Tetragonal Na2CdSnSe4 from first principles

Na2CdSnSe4 was built from Na2MnSnSe4 (I-4) by replacing Mn by Cd.

How was it computed?
The geometry is from PBEsol (VASP, 500 eV cutoff) under symmetry constraints. Single-point runs followed with the hybrid HSE06 (VASP) and r2SCAN (VASP). Values from the machine-learned potential MACE-MPA-0 follow a separate relaxation.

Computing times, on virtual CPUs of a shared Intel Xeon server
Method | k-points | One run
PBEsol (VASP) | 4×4×3 | 3.5 min on 2 CPUs
r2SCAN (VASP) | 4×4×3 | 6.8 min on 4 CPUs
B1WC (VASP) | 2×2×2 | 2 min on 16 CPUs
HSE06 (VASP) | 2×2×2 | 2.8 min on 16 CPUs
MACE-MPA-0 | n/a | under 1 s on 1 CPU
One run is the wall time to compute the 16-atom cell from scratch, at fixed geometry with those k-points, plus any analysis of its bands, orbitals and charges, which differs between methods.

Where are the atoms?
Tetragonal, I-4 (No. 82), with a = 6.774 Å, c = 10.501 Å
Na 2a (0, 0, 0), 2c (0, 1/2, 1/4)
Cd 2b (0, 0, 1/2)
Se 8g (0.287, 0.238, 0.1232)
Sn 2d (1/2, 0, 1/4)

Na has 4 Se at 2.84 to 2.95 Å; Cd has 4 Se at 2.63 Å; Sn has 4 Se at 2.54 Å.

What is known of its stability?
At 0 K, MACE-MPA-0 finds no imaginary vibration in a supercell of 64 atoms.

What does the calculation predict?
Property | Method and value
Band gap (eV) | PBEsol gives 1.31, HSE06 gives 2.31, r2SCAN gives 1.84
Formation energy (eV/atom) | PBEsol gives −0.693, MACE-MPA-0 gives −0.758
Volume per atom (Å³) | PBEsol gives 30.12, MACE-MPA-0 gives 31.60
Bulk modulus (GPa) | MACE-MPA-0 gives 27
Harmonic-mean electron mass (m_e) | PBEsol gives 0.213
Harmonic-mean hole mass (m_e) | PBEsol gives 0.47

In PBEsol the valence edge is mainly Se p; the conduction edge is mainly Se p, Se s and Sn s.